Relaxed structures: La2BiSb3

Biaxial strain was applied to La2BiSb3 in the (001) plane. Positive strain is tensile. Indices refer to the conventional cell of the ordered crystal (Aem2). The atoms and the rest of the lattice relaxed, so that the only stress is the imposed one.

La2BiSb3 (Aem2), -1% biaxial strain in the (001) plane, relaxed in PBEsol (VASP):
{"group": "Aem2", "cell": {"a": 17.796, "b": 6.319, "c": 6.305}, "sites": [["Bi", "4c", 0.1825, 0.25, 0.8826], ["La", "4c", 0.1402, 0.25, 0.3851], ["La", "4c", 0.3595, 0.25, 0.1158], ["Sb", "4a", 0, 0, 0.1207], ["Sb", "4b", 0.5, 0, 0.3793], ["Sb", "4c", 0.3181, 0.25, 0.6164]]}

La2BiSb3 (Aem2), -2% biaxial strain in the (001) plane, relaxed in PBEsol (VASP):
{"group": "Aem2", "cell": {"a": 17.617, "b": 6.255, "c": 6.336}, "sites": [["Bi", "4c", 0.1819, 0.25, 0.8821], ["La", "4c", 0.1409, 0.25, 0.3849], ["La", "4c", 0.3589, 0.25, 0.1161], ["Sb", "4a", 0, 0, 0.1201], ["Sb", "4b", 0.5, 0, 0.3799], ["Sb", "4c", 0.3188, 0.25, 0.6168]]}

La2BiSb3 (Aem2), -3% biaxial strain in the (001) plane, relaxed in PBEsol (VASP):
{"group": "Aem2", "cell": {"a": 17.437, "b": 6.192, "c": 6.365}, "sites": [["Bi", "4c", 0.1813, 0.25, 0.8813], ["La", "4c", 0.1416, 0.25, 0.3845], ["La", "4c", 0.3583, 0.25, 0.1166], ["Sb", "4a", 0, 0, 0.1196], ["Sb", "4b", 0.5, 0, 0.3806], ["Sb", "4c", 0.3196, 0.25, 0.6174]]}

La2BiSb3 (Aem2), -3% biaxial strain in the (001) plane, other dimensions held, relaxed in PBEsol (VASP):
{"group": "Aem2", "cell": {"a": 17.437, "b": 6.192, "c": 6.27}, "sites": [["Bi", "4c", 0.1818, 0.25, 0.8827], ["La", "4c", 0.1413, 0.25, 0.3846], ["La", "4c", 0.3586, 0.25, 0.1164], ["Sb", "4a", 0, 0, 0.1209], ["Sb", "4b", 0.5, 0, 0.3794], ["Sb", "4c", 0.3193, 0.25, 0.616]]}
